Crystal record: Sc2PbSb (R-3m)

Sc2PbSb was modelled from Sc2SnAs (R-3m) by replacing As by Sb, then replacing Sn by Pb.

Method
r2SCAN: meta-GGA DFT (our DFT code), gave the structure
HSE06: hybrid DFT (our DFT code), relaxed for itself
PBEsol: plane-wave DFT (our DFT code), relaxed for itself
MACE-MPA-0: machine-learned potential, relaxed for itself

Computing times, on virtual CPUs of a shared AMD EPYC server
Method | k-points | One run
r2SCAN (our DFT code) | 11×11×11 | 47 s on 1 CPU
r2SCAN (VASP) | 11×11×11 | not given
PBEsol (our DFT code) | 11×11×11 | 32 s on 1 CPU
r2SCAN+rVV10 (our DFT code) | 11×11×11 | 27 s on 1 CPU
OFR2 (VASP) | 11×11×11 | not given
HSE06 (our DFT code) | 9×9×9 | 25 s on 8 CPUs
MACE-MPA-0 | n/a | under 1 s on 1 CPU
One run is the wall time to compute the 4-atom cell from scratch, at fixed geometry with those k-points, plus any analysis of its bands, orbitals and charges, which differs between methods.

The Fermi velocity is from interpolated bands, which at times puts it 10 to 20% too low. HSE06 tends to make a metal's bands too wide and its moments too large, so a GGA is often nearer to measurement. The density of states is a broadened average over interpolated bands, and can be 20% or more from the value at the Fermi level itself.

Structure
Trigonal, R-3m (No. 166, hexagonal axes), with a = 4.034 Å, c = 22.122 Å
Sc 6c (0, 0, 0.2449)
Sb 3b (0, 0, 1/2)
Pb 3a (0, 0, 0)

Properties
Property | r2SCAN | HSE06 | PBEsol | MACE-MPA-0
Formation energy (eV/atom) | −0.765 | −0.743 | −0.647 | −0.593
Volume per atom (Å³) | 25.99 | 25.85 | 25.04 | 26.03
Bulk modulus (GPa) | n/a | 65 | 65 | 58
Density of states at E_F (states/eV per atom) | 0.44 | 0.36 | 0.41 | n/a
Shear modulus (GPa) | n/a | 25 | n/a | 22
Debye temperature from elasticity (K) | n/a | 217 | n/a | 206
Highest phonon at Γ (cm⁻¹) | 228 | 234 | 239 | 196
Mean Fermi velocity (10⁵ m/s) | 5.3 | 6.3 | 5.4 | n/a

It has no band gap in r2SCAN, and the states at the Fermi level are mainly Sc d and Pb p. It has none in HSE06 either.

Stability
At 0 K, r2SCAN finds no imaginary vibration at the zone centre.